Relaxed structures: SrCu2Si2

In SrCu2Si2, every Cu atom was replaced by Co, Ni or Au. Each began in the structure of SrCu2Si2, and the atoms and the lattice relaxed within its symmetry.

SrAu2Si2 (I4/mmm), relaxed in r2SCAN:
{"group": "I4/mmm", "cell": {"a": 4.428, "c": 10.121}, "sites": [["Au", "4d", 0, 0.5, 0.25], ["Si", "4e", 0, 0, 0.3826], ["Sr", "2a", 0, 0, 0]]}

SrAu2Si2 (I4/mmm), held on the lattice of SrCu2Si2, relaxed in r2SCAN:
{"group": "I4/mmm", "cell": {"a": 4.177, "c": 9.885}, "sites": [["Au", "4d", 0, 0.5, 0.25], ["Si", "4e", 0, 0, 0.3863], ["Sr", "2a", 0, 0, 0]]}

SrAu2Si2 (I4/mmm), held on the lattice of SrCu2Si2, relaxed in PBEsol:
{"group": "I4/mmm", "cell": {"a": 4.137, "c": 9.824}, "sites": [["Au", "4d", 0, 0.5, 0.25], ["Si", "4e", 0, 0, 0.3864], ["Sr", "2a", 0, 0, 0]]}
